Relaxed structures: ScZrRh2

In ScZrRh2, every Zr atom was replaced by Al or Hf. Each began in the structure of ScZrRh2, and the atoms and the lattice relaxed within its symmetry.

ScZrRh2 (Fm-3m), relaxed in rev-vdW-DF2 (VASP):
{"group": "Fm-3m", "cell": {"a": 6.486}, "sites": [["Rh", "8c", 0.25, 0.25, 0.25], ["Sc", "4a", 0, 0, 0], ["Zr", "4b", 0, 0, 0.5]]}

ScZrRh2 (Fm-3m), relaxed in mBEEF (VASP):
{"group": "Fm-3m", "cell": {"a": 6.493}, "sites": [["Rh", "8c", 0.25, 0.25, 0.25], ["Sc", "4a", 0, 0, 0], ["Zr", "4b", 0, 0, 0.5]]}

ScZrRh2 (Fm-3m), relaxed in MS2 (GPAW):
{"group": "Fm-3m", "cell": {"a": 6.494}, "sites": [["Rh", "8c", 0.25, 0.25, 0.25], ["Sc", "4a", 0, 0, 0], ["Zr", "4b", 0, 0, 0.5]]}

ScAlRh2 (Fm-3m), relaxed in r2SCAN (our DFT code):
{"group": "Fm-3m", "cell": {"a": 6.183}, "sites": [["Al", "4b", 0, 0, 0.5], ["Rh", "8c", 0.25, 0.25, 0.25], ["Sc", "4a", 0, 0, 0]]}

ScAlRh2 (Fm-3m), relaxed in PBEsol (our DFT code):
{"group": "Fm-3m", "cell": {"a": 6.152}, "sites": [["Al", "4b", 0, 0, 0.5], ["Rh", "8c", 0.25, 0.25, 0.25], ["Sc", "4a", 0, 0, 0]]}

ScAlRh2 (Fm-3m), relaxed in rev-vdW-DF2 (VASP):
{"group": "Fm-3m", "cell": {"a": 6.19}, "sites": [["Al", "4b", 0, 0, 0.5], ["Rh", "8c", 0.25, 0.25, 0.25], ["Sc", "4a", 0, 0, 0]]}

ScAlRh2 (Fm-3m), relaxed in mBEEF (VASP):
{"group": "Fm-3m", "cell": {"a": 6.171}, "sites": [["Al", "4b", 0, 0, 0.5], ["Rh", "8c", 0.25, 0.25, 0.25], ["Sc", "4a", 0, 0, 0]]}

ScAlRh2 (Fm-3m), relaxed in MS2 (GPAW):
{"group": "Fm-3m", "cell": {"a": 6.193}, "sites": [["Al", "4b", 0, 0, 0.5], ["Rh", "8c", 0.25, 0.25, 0.25], ["Sc", "4a", 0, 0, 0]]}

ScAlRh2 (Fm-3m), relaxed in HSE06 (our DFT code):
{"group": "Fm-3m", "cell": {"a": 6.17}, "sites": [["Al", "4b", 0, 0, 0.5], ["Rh", "8c", 0.25, 0.25, 0.25], ["Sc", "4a", 0, 0, 0]]}

ScHfRh2 (Fm-3m), relaxed in r2SCAN (our DFT code):
{"group": "Fm-3m", "cell": {"a": 6.467}, "sites": [["Hf", "4b", 0, 0, 0.5], ["Rh", "8c", 0.25, 0.25, 0.25], ["Sc", "4a", 0, 0, 0]]}

ScHfRh2 (Fm-3m), relaxed in rev-vdW-DF2 (VASP):
{"group": "Fm-3m", "cell": {"a": 6.454}, "sites": [["Hf", "4b", 0, 0, 0.5], ["Rh", "8c", 0.25, 0.25, 0.25], ["Sc", "4a", 0, 0, 0]]}

ScHfRh2 (Fm-3m), relaxed in mBEEF (VASP):
{"group": "Fm-3m", "cell": {"a": 6.442}, "sites": [["Hf", "4b", 0, 0, 0.5], ["Rh", "8c", 0.25, 0.25, 0.25], ["Sc", "4a", 0, 0, 0]]}

ScHfRh2 (Fm-3m), relaxed in MS2 (GPAW):
{"group": "Fm-3m", "cell": {"a": 6.455}, "sites": [["Hf", "4b", 0, 0, 0.5], ["Rh", "8c", 0.25, 0.25, 0.25], ["Sc", "4a", 0, 0, 0]]}

ScHfRh2 (Fm-3m), relaxed in HSE06 (our DFT code):
{"group": "Fm-3m", "cell": {"a": 6.468}, "sites": [["Hf", "4b", 0, 0, 0.5], ["Rh", "8c", 0.25, 0.25, 0.25], ["Sc", "4a", 0, 0, 0]]}

ScAlRh2 (Fm-3m), held on the lattice of ScZrRh2, relaxed in r2SCAN (our DFT code):
{"group": "Fm-3m", "cell": {"a": 6.5}, "sites": [["Al", "4b", 0, 0, 0.5], ["Rh", "8c", 0.25, 0.25, 0.25], ["Sc", "4a", 0, 0, 0]]}

ScAlRh2 (Fm-3m), held on the lattice of ScZrRh2, relaxed in PBEsol (our DFT code):
{"group": "Fm-3m", "cell": {"a": 6.446}, "sites": [["Al", "4b", 0, 0, 0.5], ["Rh", "8c", 0.25, 0.25, 0.25], ["Sc", "4a", 0, 0, 0]]}

ScAlRh2 (Fm-3m), held on the lattice of ScZrRh2, relaxed in rev-vdW-DF2 (VASP):
{"group": "Fm-3m", "cell": {"a": 6.486}, "sites": [["Al", "4b", 0, 0, 0.5], ["Rh", "8c", 0.25, 0.25, 0.25], ["Sc", "4a", 0, 0, 0]]}

ScAlRh2 (Fm-3m), held on the lattice of ScZrRh2, relaxed in mBEEF (VASP):
{"group": "Fm-3m", "cell": {"a": 6.493}, "sites": [["Al", "4b", 0, 0, 0.5], ["Rh", "8c", 0.25, 0.25, 0.25], ["Sc", "4a", 0, 0, 0]]}

ScAlRh2 (Fm-3m), held on the lattice of ScZrRh2, relaxed in MS2 (GPAW):
{"group": "Fm-3m", "cell": {"a": 6.494}, "sites": [["Al", "4b", 0, 0, 0.5], ["Rh", "8c", 0.25, 0.25, 0.25], ["Sc", "4a", 0, 0, 0]]}

ScAlRh2 (Fm-3m), held on the lattice of ScZrRh2, relaxed in HSE06 (our DFT code):
{"group": "Fm-3m", "cell": {"a": 6.484}, "sites": [["Al", "4b", 0, 0, 0.5], ["Rh", "8c", 0.25, 0.25, 0.25], ["Sc", "4a", 0, 0, 0]]}
